Relaxed structures: TiRuTe

Films of TiRuTe with (110) faces were cut to different thicknesses. Each has the bulk's composition, and bare surfaces. Indices refer to the conventional cell of the ordered crystal (F-43m). The in-plane lattice was held at the bulk's, and all atoms relaxed.

The (110) surface of TiRuTe (F-43m), 4.3 Å film, relaxed in r2SCAN (VASP):
6
Lattice="6.1057 0 0 0 4.3174 0 0 0 15.1434" pbc="T T F"
Te 3.034 2.159 6.13
Ru 4.638 0 6.789
Ti 6.066 2.159 6.807
Ti 3.013 0 8.336
Ru 1.586 2.159 8.354
Te 6.087 0 9.013

The (110) surface of TiRuTe (F-43m), 4.3 Å film, relaxed in PBEsol (VASP):
6
Lattice="6.0629 0 0 0 4.2871 0 0 0 15.1434" pbc="T T F"
Te 3.011 2.144 6.167
Ru 4.594 0 6.777
Ti 6.037 2.144 6.782
Ti 3.005 0 8.362
Ru 1.562 2.144 8.367
Te 6.043 0 8.977

The (110) surface of TiRuTe (F-43m), 6.4 Å film, relaxed in r2SCAN (VASP):
9
Lattice="6.1057 0 0 0 4.3174 0 0 0 17.2868" pbc="T T F"
Te 2.911 2.159 6.237
Ru 4.61 0 6.677
Ti 6.053 2.159 6.66
Te 0.142 0 8.643
Ti 3.245 0 8.643
Ru 1.521 2.159 8.643
Ru 4.61 0 10.61
Ti 6.053 2.159 10.626
Te 2.911 2.159 11.049

The (110) surface of TiRuTe (F-43m), 6.4 Å film, relaxed in PBEsol (VASP):
9
Lattice="6.0629 0 0 0 4.2871 0 0 0 17.2868" pbc="T T F"
Te 2.898 2.144 6.269
Ru 4.572 0 6.684
Ti 6.006 2.144 6.671
Te 0.142 0 8.643
Ti 3.212 0 8.643
Ru 1.525 2.144 8.643
Ru 4.572 0 10.603
Ti 6.006 2.144 10.616
Te 2.898 2.144 11.018

The (110) surface of TiRuTe (F-43m), 8.6 Å film, relaxed in r2SCAN (VASP):
12
Lattice="6.1057 0 0 0 4.3174 0 0 0 19.4302" pbc="T T F"
Te 2.904 2.159 6.217
Ru 4.589 0 6.701
Ti 6.026 2.159 6.681
Ti 3.157 0 8.572
Ru 1.548 2.159 8.608
Te 0.094 0 8.707
Te 3.147 2.159 10.723
Ru 4.6 0 10.822
Ti 0.104 2.159 10.859
Ti 2.973 0 12.75
Ru 1.536 2.159 12.73
Te 5.957 0 13.213

The (110) surface of TiRuTe (F-43m), 8.6 Å film, relaxed in PBEsol (VASP):
12
Lattice="6.0629 0 0 0 4.2871 0 0 0 19.4302" pbc="T T F"
Te 2.897 2.144 6.256
Ru 4.55 0 6.717
Ti 5.984 2.144 6.694
Ti 3.127 0 8.582
Ru 1.54 2.144 8.606
Te 0.09 0 8.716
Te 3.121 2.144 10.714
Ru 4.572 0 10.825
Ti 0.096 2.144 10.849
Ti 2.953 0 12.736
Ru 1.519 2.144 12.713
Te 5.929 0 13.175

The (110) surface of TiRuTe (F-43m), 10.7 Å film, relaxed in r2SCAN (VASP):
15
Lattice="6.1057 0 0 0 4.3174 0 0 0 21.5736" pbc="T T F"
Te 2.883 2.159 6.216
Ru 4.573 0 6.679
Ti 6.017 2.159 6.66
Ti 3.148 0 8.571
Ru 1.532 2.159 8.616
Te 0.084 0 8.671
Ru 4.642 0 10.787
Ti 0.052 2.159 10.787
Te 3.099 2.159 10.787
Te 0.084 0 12.903
Ti 3.148 0 13.003
Ru 1.532 2.159 12.958
Ru 4.573 0 14.895
Ti 6.017 2.159 14.914
Te 2.883 2.159 15.357

The (110) surface of TiRuTe (F-43m), 10.7 Å film, relaxed in PBEsol (VASP):
15
Lattice="6.0629 0 0 0 4.2871 0 0 0 21.5736" pbc="T T F"
Te 2.875 2.144 6.265
Ru 4.535 0 6.702
Ti 5.975 2.144 6.682
Ti 3.122 0 8.589
Ru 1.525 2.144 8.626
Te 0.082 0 8.686
Ru 4.606 0 10.787
Ti 0.048 2.144 10.787
Te 3.072 2.144 10.787
Te 0.082 0 12.887
Ru 1.525 2.144 12.948
Ti 3.122 0 12.984
Ru 4.535 0 14.872
Ti 5.975 2.144 14.891
Te 2.875 2.144 15.309
